Computed properties of TaWNb2C4 (P3m1)

TaWNb2C4 was modelled from TaWMo2C4 (P3m1; itself made from MoC by substitution) by replacing Mo by Nb.

The geometry is from r2SCAN (500 eV cutoff) under symmetry constraints. Values from PBEsol follow a separate relaxation.

Computing times, on virtual CPUs of a shared AMD EPYC server
Method | k-points | One run
r2SCAN | 15×15×4 | 72 s on 1 CPU
PBEsol | 15×15×4 | 51 s on 1 CPU
r2SCAN+SOC | 15×15×4 | 98 s on 2 CPUs
HSE06 | 12×12×3 | 61 s on 4 CPUs
One run is the wall time to compute the 8-atom cell from scratch, at fixed geometry with those k-points, plus any analysis of its bands, orbitals and charges, which differs between methods.

The formation energy's elemental references include diamond-cubic C. The resistivity is only the part that phonons cause in a perfect, ordered crystal, by the Boltzmann equation with harmonic phonons and no thermal expansion. In tests, half of 74 compounds measured 1.1 to 2 times r2SCAN's value, or 1.2 to 2.1 times PBEsol's, in part from their defects. A quarter measured more, carbides often several times as much, and a few about a third less than was computed. Spin-orbit coupling is left out, and can matter with Ta or W: in tests with Ta, W, Re, Ir and Pt, leaving it out put the resistivity 4 to 36% low. With a mean free path under about 3 nm a real metal's resistivity begins to saturate. That is left out, and may be why PBEsol puts titanium's and vanadium's about 25% high. Vanadium's is 60% high in r2SCAN, which makes its coupling too strong. The mean over directions is the inverse of the mean conductivity, and is near a polycrystal's value.

Formation energy (eV/atom): r2SCAN gives −0.252, PBEsol gives −0.225
Volume per atom (Å³): r2SCAN gives 11.24, PBEsol gives 11.04
Resistivity from phonons at 300 K (mean over directions), in μΩ cm: r2SCAN gives 68.1, PBEsol gives 43.3
Bulk modulus (GPa): PBEsol gives 319

It has no band gap in r2SCAN, and the states at the Fermi level are mainly Nb d and Ta d. It has none in HSE06 either.

At 0 K, r2SCAN finds no imaginary vibration in a supercell of 400 atoms.

data_TaWNb2C4
_symmetry_space_group_name_H-M 'P3m1'
_symmetry_Int_Tables_number 156
_cell_length_a 3.012
_cell_length_b 3.012
_cell_length_c 11.446
_cell_angle_alpha 90
_cell_angle_beta 90
_cell_angle_gamma 120
loop_
_atom_site_label
_atom_site_fract_x
_atom_site_fract_y
_atom_site_fract_z
C1 0.3333 0.6667 0.1323
C2 0.3333 0.6667 0.3689
C3 0.3333 0.6667 0.6223
C4 0.3333 0.6667 0.8766
Nb1 0 0 0.0005
Nb2 0 0 0.75
Ta1 0 0 0.4995
W1 0 0 0.2499